Relaxed structures: TiSi

Films of TiSi with (010) faces were cut to different thicknesses. Each has the bulk's composition, and bare surfaces. The in-plane lattice was held at the bulk's, and all atoms relaxed.

The (010) surface of TiSi (Cmmm), 6.3 Å film, relaxed in PBE (VASP):
6
Lattice="3.8109 0 0 0 3.6569 0 0 0 17.1814" pbc="T T F"
Ti 0 1.828 6.506
Si 1.905 0 6.587
Ti 0 0 8.591
Si 1.905 1.828 8.591
Si 1.905 0 10.595
Ti 0 1.828 10.675

The (010) surface of TiSi (Cmmm), 10.5 Å film, relaxed in PBE (VASP):
10
Lattice="3.8109 0 0 0 3.6569 0 0 0 21.3628" pbc="T T F"
Ti 0 1.828 6.426
Si 1.905 0 6.54
Ti 0 0 8.526
Si 1.905 1.828 8.522
Si 1.905 0 10.681
Ti 0 1.828 10.681
Ti 0 0 12.836
Si 1.905 1.828 12.84
Si 1.905 0 14.823
Ti 0 1.828 14.937

The (010) surface of TiSi (Cmmm), 14.6 Å film, relaxed in PBE (VASP):
14
Lattice="3.8109 0 0 0 3.6569 0 0 0 25.5442" pbc="T T F"
Ti 0 1.828 6.462
Si 1.905 0 6.572
Ti 0 0 8.543
Si 1.905 1.828 8.541
Si 1.905 0 10.68
Ti 0 1.828 10.654
Ti 0 0 12.772
Si 1.905 1.828 12.772
Si 1.905 0 14.864
Ti 0 1.828 14.89
Ti 0 0 17.001
Si 1.905 1.828 17.003
Si 1.905 0 18.973
Ti 0 1.828 19.082

The (010) surface of TiSi (Cmmm), 18.8 Å film, relaxed in PBE (VASP):
18
Lattice="3.8109 0 0 0 3.6569 0 0 0 29.7256" pbc="T T F"
Ti 0 1.828 6.433
Si 1.905 0 6.545
Ti 0 0 8.519
Si 1.905 1.828 8.515
Ti 0 1.828 10.637
Si 1.905 0 10.676
Si 1.905 1.828 12.746
Ti 0 0 12.76
Si 1.905 0 14.863
Ti 0 1.828 14.863
Ti 0 0 16.965
Si 1.905 1.828 16.979
Si 1.905 0 19.049
Ti 0 1.828 19.089
Ti 0 0 21.206
Si 1.905 1.828 21.21
Si 1.905 0 23.18
Ti 0 1.828 23.293
